Relaxed structures: TlI

The crystal structure of TlI was changed from Cmcm to CsCl type, wurtzite or rocksalt. The composition was held, and the atoms and the lattice relaxed within each structure's symmetry.

TlI (Cmcm), relaxed in r2SCAN+rVV10 (VASP):
{"group": "Cmcm", "cell": {"a": 4.601, "b": 12.872, "c": 5.203}, "sites": [["I", "4c", 0, 0.1367, 0.25], ["Tl", "4c", 0, 0.3953, 0.25]]}

TlI (Cmcm), relaxed in LDA (GPAW):
{"group": "Cmcm", "cell": {"a": 4.557, "b": 12.421, "c": 4.885}, "sites": [["I", "4c", 0, 0.1397, 0.25], ["Tl", "4c", 0, 0.3994, 0.25]]}

TlI (Pm-3m), relaxed in r2SCAN+rVV10 (VASP):
{"group": "Pm-3m", "cell": {"a": 4.196}, "sites": [["I", "1b", 0.5, 0.5, 0.5], ["Tl", "1a", 0, 0, 0]]}

TlI (Pm-3m), relaxed in rev-vdW-DF2 (VASP):
{"group": "Pm-3m", "cell": {"a": 4.201}, "sites": [["I", "1b", 0.5, 0.5, 0.5], ["Tl", "1a", 0, 0, 0]]}

TlI (Pm-3m), relaxed in LDA (CP2K):
{"group": "Pm-3m", "cell": {"a": 4.095}, "sites": [["I", "1b", 0.5, 0.5, 0.5], ["Tl", "1a", 0, 0, 0]]}

TlI (P63/mmc), relaxed in r2SCAN+rVV10 (VASP):
{"group": "P6_3/mmc", "cell": {"a": 5.926, "c": 6.925}, "sites": [["I", "2c", "1/3", "2/3", 0.25], ["Tl", "2d", "1/3", "2/3", 0.75]]}

TlI (P63/mmc), relaxed in rev-vdW-DF2 (VASP):
{"group": "P6_3/mmc", "cell": {"a": 5.933, "c": 6.956}, "sites": [["I", "2c", "1/3", "2/3", 0.25], ["Tl", "2d", "1/3", "2/3", 0.75]]}

TlI (P63/mmc), relaxed in LDA (CP2K):
{"group": "P6_3/mmc", "cell": {"a": 5.78, "c": 6.73}, "sites": [["I", "2c", "1/3", "2/3", 0.25], ["Tl", "2d", "1/3", "2/3", 0.75]]}

TlI (Fm-3m), relaxed in r2SCAN+rVV10 (VASP):
{"group": "Fm-3m", "cell": {"a": 6.968}, "sites": [["I", "4b", 0, 0, 0.5], ["Tl", "4a", 0, 0, 0]]}

TlI (Fm-3m), relaxed in rev-vdW-DF2 (VASP):
{"group": "Fm-3m", "cell": {"a": 6.984}, "sites": [["I", "4b", 0, 0, 0.5], ["Tl", "4a", 0, 0, 0]]}

TlI (Fm-3m), relaxed in LDA (GPAW):
{"group": "Fm-3m", "cell": {"a": 6.736}, "sites": [["I", "4b", 0, 0, 0.5], ["Tl", "4a", 0, 0, 0]]}
